Al2STe2 (C2/m)

This crystal was modelled from In2STe2 (C2/m) by replacing In by Al.

We optimised the atoms and lattice with plane-wave r2SCAN+D3(BJ) in VASP, keeping the symmetry. We then ran the hybrid HSE06+D3(BJ) (VASP) on the result. For comparison we relaxed it with rev-vdW-DF2 (VASP).

Computing times, on virtual CPUs of a shared Intel Xeon server
Method | k-points | One run
r2SCAN+D3(BJ) (VASP) | 8×8×8 | 5.4 min on 12 CPUs
rev-vdW-DF2 (VASP) | 8×8×8 | 3.6 min on 12 CPUs
HSE06+D3(BJ) (VASP) | 5×5×5 | 57 min on 16 CPUs
One run is the wall time to compute the 10-atom cell from scratch, at fixed geometry with those k-points, plus any analysis of its bands, orbitals and charges, which differs between methods.

Spin-orbit coupling is left out of the properties listed below, though the crystal holds Te. The formation energy's elemental references include the S8 molecule.

data_Al2STe2
_symmetry_space_group_name_H-M 'C2/m'
_symmetry_Int_Tables_number 12
_cell_length_a 15.203
_cell_length_b 4.053
_cell_length_c 11.174
_cell_angle_alpha 90
_cell_angle_beta 118.94
_cell_angle_gamma 90
loop_
_atom_site_label
_atom_site_fract_x
_atom_site_fract_y
_atom_site_fract_z
S1 0.1027 0 0.1588
Al1 0.1729 0 0.0281
Al2 0.2255 0 0.368
Te1 0.1455 0 0.5356
Te2 0.3743 0 0.1469

Al has 1 S at 2.17 to 2.19 and 3 Te at 2.66 to 2.68 Å.

Property | r2SCAN+D3(BJ) | HSE06+D3(BJ) | rev-vdW-DF2
Band gap (eV) | 2.28 | 2.61 | 1.81
Formation energy (eV/atom) | −0.746 | n/a | −0.657
Volume per atom (Å³) | 30.13 | n/a | 30.14
Harmonic-mean electron mass (m_e) | 0.335 | n/a | n/a
Harmonic-mean hole mass (m_e) | 0.50 | n/a | n/a

In r2SCAN+D3(BJ) the gap is indirect; the valence edge is mainly Te p and S p.